Hexagonal Hf6FeTeS from first principles

Hf6FeTeS was modelled from Zr6FeTe2 (P-62m) by replacing 50% of the Te by S in an ordered pattern, then replacing Zr by Hf.

The geometry is from r2SCAN (VASP, 450 eV cutoff) under symmetry constraints. Single-point runs followed with LDA (GPAW). Values from PBEsol (VASP) and the machine-learned potential PET-OMat-S follow a separate relaxation.

Computing times, on virtual CPUs of a shared AMD EPYC server
Method | k-points | One run
r2SCAN (VASP) | 5×5×9 | not given
r2SCAN (GPAW) | 5×5×9 | 8.3 min on 8 CPUs
PBEsol (VASP) | 5×5×9 | not given
LDA (GPAW) | 5×5×9 | 4.9 min on 2 CPUs
LAK (VASP) | 5×5×9 | not given
PET-OMat-S | n/a | under 1 s on 1 CPU
One run is the wall time to compute the 9-atom cell from scratch, at fixed geometry with those k-points, plus any analysis of its bands, orbitals and charges, which differs between methods.

The properties listed below are for a state with no moment on Fe. The formation energy's elemental references include the S8 molecule. The density of states is a broadened average over interpolated bands, and can be 20% or more from the value at the Fermi level itself.

data_Hf6FeTeS
_symmetry_space_group_name_H-M 'P-6'
_symmetry_Int_Tables_number 174
_cell_length_a 7.537
_cell_length_b 7.537
_cell_length_c 3.452
_cell_angle_alpha 90
_cell_angle_beta 90
_cell_angle_gamma 120
loop_
_atom_site_label
_atom_site_fract_x
_atom_site_fract_y
_atom_site_fract_z
Fe1 0 0 0
Hf1 0.2469 0.0055 0.5
Hf2 0.6045 0.0278 0
S1 0.6667 0.3333 0.5
Te1 0.3333 0.6667 0.5

Property | Method and value
Formation energy (eV/atom) | r2SCAN gives −0.530, PBEsol gives −0.618, PET-OMat-S gives −0.497
Volume per atom (Å³) | r2SCAN gives 18.87, PBEsol gives 18.44, PET-OMat-S gives 19.26
Bulk modulus (GPa) | PET-OMat-S gives 118
Density of states at E_F (states/eV per atom) | r2SCAN gives 0.60, PBEsol gives 0.68, LDA gives 0.70

It has no band gap in r2SCAN, and the states at the Fermi level are mainly Hf d and Fe d.

At 0 K, PET-OMat-S finds no imaginary vibration in a supercell of 36 atoms.